Relaxed structures: K2PdCl4

One point defect at a time was put into K2PdCl4: Cl vacancy; K vacancy. The perfect cell has 28 atoms. Its lattice was held, and the atoms relaxed.

K2PdCl4 (P4/mmm), relaxed in PBEsol (Quantum ESPRESSO):
{"group": "P4/mmm", "cell": {"a": 6.973, "c": 4.068}, "sites": [["Cl", "4j", 0.233, 0.233, 0], ["K", "2e", 0, 0.5, 0.5], ["Pd", "1a", 0, 0, 0]]}

A neutral Cl vacancy in K2PdCl4 (P4/mmm), 28-atom cell, spin-polarized, relaxed in r2SCAN (VASP):
{"group": "Imm2", "cell": {"a": 9.987, "b": 16.321, "c": 9.987}, "sites": [["Cl", "2a", 0, 0, 0.2383], ["Cl", "2a", 0, 0, 0.7748], ["Cl", "2b", 0, 0.5, 0.2555], ["Cl", "4c", 0.2325, 0, 0.0078], ["Cl", "4c", 0.2342, 0.5, 0.9853], ["Cl", "4d", 0, 0.2522, 0.2292], ["Cl", "4d", 0, 0.2545, 0.765], ["Cl", "8e", 0.232, 0.2491, 0.9976], ["K", "8e", 0.2397, 0.1286, 0.2523], ["K", "8e", 0.2473, 0.3786, 0.2444], ["Pd", "2a", 0, 0, 0.0073], ["Pd", "2b", 0, 0.5, 0.0106], ["Pd", "4d", 0, 0.2518, 0.997]]}

A neutral Cl vacancy in K2PdCl4 (P4/mmm), 28-atom cell, spin-polarized, relaxed in PBEsol (Quantum ESPRESSO):
{"group": "Imm2", "cell": {"a": 9.861, "b": 16.273, "c": 9.861}, "sites": [["Cl", "2a", 0, 0, 0.24], ["Cl", "2a", 0, 0, 0.774], ["Cl", "2b", 0, 0.5, 0.2546], ["Cl", "4c", 0.2337, 0, 0.0079], ["Cl", "4c", 0.2339, 0.5, 0.9857], ["Cl", "4d", 0, 0.252, 0.2302], ["Cl", "4d", 0, 0.2543, 0.764], ["Cl", "8e", 0.2331, 0.2492, 0.9975], ["K", "8e", 0.2404, 0.1283, 0.2523], ["K", "8e", 0.2472, 0.3784, 0.2441], ["Pd", "2a", 0, 0, 0.0076], ["Pd", "2b", 0, 0.5, 0.0106], ["Pd", "4d", 0, 0.2518, 0.997]]}

A neutral K vacancy in K2PdCl4 (P4/mmm), 28-atom cell, spin-polarized, relaxed in r2SCAN (VASP):
{"group": "Fmmm", "cell": {"a": 14.124, "b": 14.124, "c": 16.321}, "sites": [["Cl", "32p", 0.1157, 0.139, 0.1269], ["Cl", "32p", 0.1159, 0.1309, 0.3743], ["K", "4b", 0, 0, 0.5], ["K", "8e", 0.25, 0.25, 0], ["K", "8f", 0.25, 0.25, 0.25], ["K", "8i", 0, 0, 0.2407], ["Pd", "16m", 0, 0.2466, 0.3735]]}

A neutral K vacancy in K2PdCl4 (P4/mmm), 28-atom cell, spin-polarized, relaxed in PBEsol (Quantum ESPRESSO):
{"group": "Fmmm", "cell": {"a": 13.946, "b": 13.946, "c": 16.273}, "sites": [["Cl", "32p", 0.1164, 0.1386, 0.1271], ["Cl", "32p", 0.1165, 0.1301, 0.3742], ["K", "4b", 0, 0, 0.5], ["K", "8e", 0.25, 0.25, 0], ["K", "8f", 0.25, 0.25, 0.25], ["K", "8i", 0, 0, 0.2406], ["Pd", "16m", 0, 0.2463, 0.3732]]}
